Tm3V2Fe2 (Pbcm)

The starting structure is that of La3Ni2Ga2 (Pbcm), with La replaced by Tm, Ga replaced by V, and Ni replaced by Fe.

Method
VASP relaxed the atoms and the lattice in PBE, with PBE PAW potentials (V_pv, Fe_pv, Tm_3), a 520 eV cutoff, Gaussian smearing of 0.1 eV and 5×4×2 k-points along the computed cell's own vectors. The spins are collinear and spin–orbit coupling is left out, so no moment has an orbital part. An atom's moment is the part within a sphere round it, so the atoms' moments needn't add up to the cell's. In a test, such moments on V to Ni lay typically 0.2 to 0.4 μB from measured ordered moments.

Computing times, on virtual CPUs of a shared server
Method | k-points | Work | Runs | Total CPU time
PBE (VASP) | 5×4×2 | 1 cell of 28 atoms, relaxed | 3 | 8 h
A total includes any relaxation, mostly from another method's geometry, and further runs for band edges, spin states, other properties or references, whose cells and meshes can differ.

The 4f electrons of Tm are frozen in the core, as in Tm³⁺, so no computed moment includes theirs. By Hund's rules the free ion has 7 μB, from spin and orbit together, and a crystal's field can lower that. The PBE formation energy is against the pure elements, each relaxed by the same method, and has no fitted corrections. In a test on known compounds, such values lay typically 0.05 eV per atom from measured enthalpies, and over 0.18 in one case of ten.

Results
Property | Method and value
Net spin moment of the 28-atom cell, without the 4f electrons of Tm | PBE gives 5.47 μB
Formation energy | PBE gives 0.096 eV/atom
Volume | PBE gives 19.47 Å³ per atom

In PBE the state given has antiparallel spins that don't cancel, and no gap or one of under 0.1 eV. Its spins started with sizes of 2.5 μB on V and 3 μB on Fe. The crystal was relaxed from a start with parallel spins. No other order was tried, so the true one is left open. The relaxation kept the symmetry of the atoms and their starting spins. Any distortions of under 0.02 Å were then averaged out.

As the formation energy is positive, the crystal is unstable against its elements in this method.

Structure
The crystal is orthorhombic (Pbcm). Its 28-atom cell in POSCAR format:
Tm3V2Fe2
1.0
5.7399 0 0
0 7.1993 0
0 0 13.1916
V Fe Tm
8 8 12
Direct
0.8365 0.5842 0.75
0.8365 0.9158 0.25
0.1635 0.0842 0.75
0.1635 0.4158 0.25
0.5823 0.25 0
0.4177 0.75 0.5
0.4177 0.75 0
0.5823 0.25 0.5
0.3556 0.4754 0.4085
0.3556 0.0246 0.5915
0.6444 0.9754 0.0915
0.6444 0.5246 0.9085
0.6444 0.5246 0.5915
0.6444 0.9754 0.4085
0.3556 0.0246 0.9085
0.3556 0.4754 0.0915
0.3819 0.732 0.75
0.3819 0.768 0.25
0.6181 0.232 0.75
0.6181 0.268 0.25
0.1326 0.1065 0.4007
0.1326 0.3935 0.5993
0.8674 0.6065 0.0993
0.8674 0.8935 0.9007
0.8674 0.8935 0.5993
0.8674 0.6065 0.4007
0.1326 0.3935 0.9007
0.1326 0.1065 0.0993

Spin moments in μB, without the 4f electrons of Tm, in the same order of atoms:
PBE: 1.39 1.39 1.39 1.39 0.93 0.93 0.93 0.93 −0.83 −0.83 −0.83 −0.83 −0.83 −0.83 −0.83 −0.83 0.18 0.18 0.18 0.18 0.11 0.11 0.11 0.11 0.11 0.11 0.11 0.11